Relaxed structures: YLuTa2O8

Biaxial strain was applied to YLuTa2O8 in the (001) plane. Positive strain is tensile. Indices refer to the conventional cell of the ordered crystal (P2). The atoms and the rest of the lattice relaxed, so that the only stress is the imposed one.

YLuTa2O8 (P2), +1% biaxial strain in the (001) plane, relaxed in PBEsol (VASP):
{"group": "P2", "cell": {"a": 5.115, "b": 5.434, "c": 5.21, "beta": 96.53}, "sites": [["Lu", "1b", 0, 0.7696, 0.5], ["O", "2e", 0.2466, 0.9151, 0.8432], ["O", "2e", 0.2471, 0.0796, 0.351], ["O", "2e", 0.2658, 0.5667, 0.25], ["O", "2e", 0.2701, 0.4369, 0.7478], ["Ta", "1c", 0.5, 0.6955, 0], ["Ta", "1d", 0.5, 0.3047, 0.5], ["Y", "1a", 0, 0.2335, 0]]}

YLuTa2O8 (P2), +3% biaxial strain in the (001) plane, relaxed in PBEsol (VASP):
{"group": "P2", "cell": {"a": 5.147, "b": 5.542, "c": 5.217, "beta": 96.09}, "sites": [["Lu", "1c", 0.5, 0.2222, 0], ["O", "2e", 0.154, 0.0953, 0.7551], ["O", "2e", 0.2345, 0.5738, 0.7187], ["O", "2e", 0.2656, 0.4243, 0.2725], ["O", "2e", 0.3539, 0.91, 0.2453], ["Ta", "1b", 0, 0.3082, 0.5], ["Ta", "1d", 0.5, 0.6922, 0.5], ["Y", "1a", 0, 0.7706, 0]]}

YLuTa2O8 (P2), +3% biaxial strain in the (001) plane, other dimensions held, relaxed in PBEsol (VASP):
{"group": "P2", "cell": {"a": 5.217, "b": 5.542, "c": 5.245, "beta": 96.68}, "sites": [["Lu", "1b", 0, 0.7812, 0.5], ["O", "2e", 0.2438, 0.0925, 0.3569], ["O", "2e", 0.2439, 0.9022, 0.8485], ["O", "2e", 0.2736, 0.5776, 0.2656], ["O", "2e", 0.2825, 0.4236, 0.7657], ["Ta", "1c", 0.5, 0.6879, 0], ["Ta", "1d", 0.5, 0.3118, 0.5], ["Y", "1a", 0, 0.2273, 0]]}
